Computed properties of ZnIn2SiO6 (R3)

ZnIn2SiO6 was modelled from ZnIn2GeO6 (R3) by replacing Ge by Si.

How was it computed?
Structure relaxed by r2SCAN in our DFT code. Also run on that structure: the hybrid HSE06 (our DFT code). Relaxed separately: PBEsol (our DFT code).

Computing times, on virtual CPUs of a shared AMD EPYC server
Method | k-points | One run
r2SCAN (our DFT code) | 6×6×6 | 42 s on 1 CPU
PBEsol (our DFT code) | 6×6×6 | 35 s on 1 CPU
rMS-RPBEl (VASP) | 6×6×6 | not given
HSE06 (our DFT code) | 3×3×3 | 42 s on 1 CPU
HISS (our DFT code) | 3×3×3 | 43 s on 1 CPU
RPA@r2SCAN (VASP) | n/a | not given
One run is the wall time to compute the 10-atom cell from scratch, at fixed geometry with those k-points, plus any analysis of its bands, orbitals and charges, which differs between methods. The RPA's time for a cell covers about twenty starts of its program, on the primitive cell and several k-meshes, which count as one run.

What does the calculation predict?
Band gap (eV): r2SCAN gives 2.56, HSE06 gives 3.65, PBEsol gives 1.86
Formation energy (eV/atom): r2SCAN gives −2.046, PBEsol gives −1.886
Volume per atom (Å³): r2SCAN gives 10.63, PBEsol gives 10.63
Mean static permittivity: r2SCAN gives 14.9, PBEsol gives 16.0
Bulk modulus (GPa): PBEsol gives 138
Harmonic-mean electron mass (m_e): r2SCAN gives 0.257, PBEsol gives 0.230

In r2SCAN the gap is indirect; the valence edge is mainly O p; the conduction edge is mainly In s and O s. The hybrid HISS in our DFT code disagrees on the band gap, giving 4.73 eV. The machine-learned potential MACE-MPA-0 disagrees on the bulk modulus, giving 99 GPa.

What is known of its stability?
At 0 K, r2SCAN finds no imaginary vibration at the zone centre. The RPA's numerical error is about 5 meV per atom in a crystal with a clear gap and 15 in one without, or at times three times that, so it doesn't resolve smaller differences. In RPA@r2SCAN (VASP), at the r2SCAN geometry, this crystal's formation energy from the elements is −2.100 eV/atom.

Where are the atoms?
The crystal is trigonal (R3). Its primitive cell in POSCAR format:
ZnIn2SiO6
1.0
2.5975 1.4997 4.5474
-2.5975 1.4997 4.5474
0 -2.9994 4.5474
O Zn Si In
6 1 1 2
Direct
0.1249 0.6748 0.3629
0.6748 0.3629 0.1249
0.3629 0.1249 0.6748
0.2311 0.5821 0.8125
0.5821 0.8125 0.2311
0.8125 0.2311 0.5821
0.9958 0.9958 0.9958
0.4747 0.4747 0.4747
0.7706 0.7706 0.7706
0.2602 0.2602 0.2602